Relaxed structures: PtV2Se6

One point defect at a time was put into PtV2Se6: Se vacancy (next to 3 V); V interstitial. The perfect cell has 27 atoms. Its lattice was held, and the atoms relaxed.

PtV2Se6 (C2/m), spin-polarized, relaxed in r2SCAN+D3(BJ):
{"group": "C2/m", "cell": {"a": 13.029, "b": 3.495, "c": 8.422, "beta": 104.1}, "sites": [["Pt", "2a", 0, 0, 0], ["Se", "4i", 0.037, 0, 0.306], ["Se", "4i", 0.1408, 0.5, 0.0434], ["Se", "4i", 0.1826, 0.5, 0.6467], ["V", "4i", 0.1816, 0.5, 0.3573]]}

PtV2Se6 (C2/m), spin-polarized, relaxed in rVV10:
{"group": "C2/m", "cell": {"a": 13.149, "b": 3.554, "c": 8.519, "beta": 103.66}, "sites": [["Pt", "2a", 0, 0, 0], ["Se", "4i", 0.037, 0, 0.3092], ["Se", "4i", 0.143, 0.5, 0.0443], ["Se", "4i", 0.182, 0.5, 0.648], ["V", "4i", 0.182, 0.5, 0.3588]]}

A neutral Se vacancy (next to 3 V) in PtV2Se6 (C2/m), 27-atom cell, spin-polarized, relaxed in r2SCAN+D3(BJ):
26
Lattice="-6.5115 -5.2419 -0.1988 6.5115 -5.2419 0.1988 -2.2995 0 8.1022" pbc="T T T"
Se -1.946 -1.747 0.051
Se 1.703 -8.817 0.313
Se 1.703 -5.161 0.313
Se 1.682 -1.747 0.351
Se -6.882 -5.332 2.301
Se 0.035 -6.989 2.465
Se -0.371 -3.404 2.5
V -4.942 -6.989 2.696
Se -3.185 -5.238 2.718
V -5.134 -3.812 2.66
V 1.377 -4.925 2.859
Se 3.326 -3.499 2.916
Se -5.38 -3.423 5.044
Se -5.641 -6.989 5.063
V -3.807 -5.378 5.101
Se 1.131 -5.313 5.243
V 2.705 -3.359 5.3
Se -1.966 -6.989 5.536
Se -2.073 -3.501 5.581
Se 4.439 -5.235 5.78
V -3.738 -1.747 5.885
Se -4.026 -8.684 7.673
Se -4.026 -5.295 7.673
Pt -2.239 -6.989 8.048
Pt -2.39 -3.467 8.09
Pt 4.122 -5.27 8.289

A neutral Se vacancy (next to 3 V) in PtV2Se6 (C2/m), 27-atom cell, spin-polarized, relaxed in rVV10:
26
Lattice="-6.5709 -5.3317 -0.2235 6.5709 -5.3317 0.2235 -2.2928 0 8.2046" pbc="T T T"
Se -1.973 -1.777 0.016
Se 1.752 -8.951 0.343
Se 1.752 -5.267 0.343
Se 1.735 -1.777 0.381
Se -6.954 -5.437 2.335
Se 0.036 -7.109 2.522
Se -0.383 -3.449 2.559
V -4.968 -7.109 2.734
Se -3.208 -5.322 2.737
V -5.198 -3.895 2.687
V 1.373 -4.991 2.91
Se 3.363 -3.564 2.96
Se -5.704 -7.109 5.131
Se -5.408 -3.46 5.089
V -3.845 -5.475 5.158
Se 1.163 -5.426 5.313
V 2.726 -3.411 5.381
Se -1.968 -7.109 5.58
Se -2.052 -3.57 5.616
Se 4.519 -5.316 5.84
V -3.695 -1.777 5.928
Se -4.064 -8.838 7.759
Se -4.064 -5.38 7.759
Pt -2.238 -7.109 8.151
Pt -2.37 -3.529 8.189
Pt 4.2 -5.357 8.412

A neutral V interstitial in PtV2Se6 (C2/m), 27-atom cell, spin-polarized, relaxed in r2SCAN+D3(BJ):
28
Lattice="-6.5115 -5.2419 -0.1988 6.5115 -5.2419 0.1988 -2.2995 0 8.1022" pbc="T T T"
Pt 0.003 -7 0.033
Pt 0.003 -3.484 0.033
Se 1.779 -8.717 0.389
Se 1.714 -5.242 0.353
Se 1.779 -1.767 0.389
V 4.093 -5.242 1.457
Se -6.697 -5.242 2.255
Se -0.306 -6.97 2.527
Se -0.306 -3.514 2.527
V -4.998 -7.091 2.764
Se -3.284 -5.242 2.781
V -4.998 -3.393 2.764
V 1.403 -5.242 2.942
Se 3.321 -7.005 3.004
Se 3.321 -3.479 3.004
Se -5.588 -7.021 5.11
V -3.872 -5.242 5.103
Se -5.588 -3.463 5.11
Se 0.875 -5.242 5.334
V 2.72 -6.884 5.35
V 2.72 -3.6 5.35
Se -2.102 -6.992 5.623
Se -2.102 -3.492 5.623
Se 4.553 -5.242 5.754
Se -4.002 -8.727 7.7
Se -4.026 -5.242 7.707
Se -4.002 -1.756 7.7
Pt -8.712 -5.242 7.853

A neutral V interstitial in PtV2Se6 (C2/m), 27-atom cell, spin-polarized, relaxed in rVV10 (doubtful):
28
Lattice="-6.5709 -5.3317 -0.2235 6.5709 -5.3317 0.2235 -2.2928 0 8.2046" pbc="T T T"
Pt -0.01 -7.125 0.038
Pt -0.01 -3.539 0.038
Se 1.828 -8.846 0.417
Se 1.828 -1.817 0.417
Se 1.724 -5.332 0.474
V 4.162 -5.332 1.475
Se -6.709 -5.332 2.28
Se -0.256 -7.048 2.604
Se -0.256 -3.616 2.604
Se -3.336 -5.332 2.803
V 1.553 -8.688 3.024
Se 3.458 -7.161 3.04
Se 3.458 -3.502 3.04
V 1.553 -1.976 3.024
V 1.641 -5.332 3.107
Se -5.666 -7.144 5.162
V -3.889 -5.332 5.151
Se -5.666 -3.52 5.162
V 2.654 -6.993 5.339
V 2.654 -3.67 5.339
Se 0.842 -5.332 5.468
Se -2.136 -7.131 5.665
Se -2.136 -3.533 5.665
Se 4.527 -5.332 5.804
Se -4.046 -8.896 7.736
Se -4.046 -1.767 7.736
Se -4.073 -5.332 7.795
Pt -8.739 -5.332 7.919
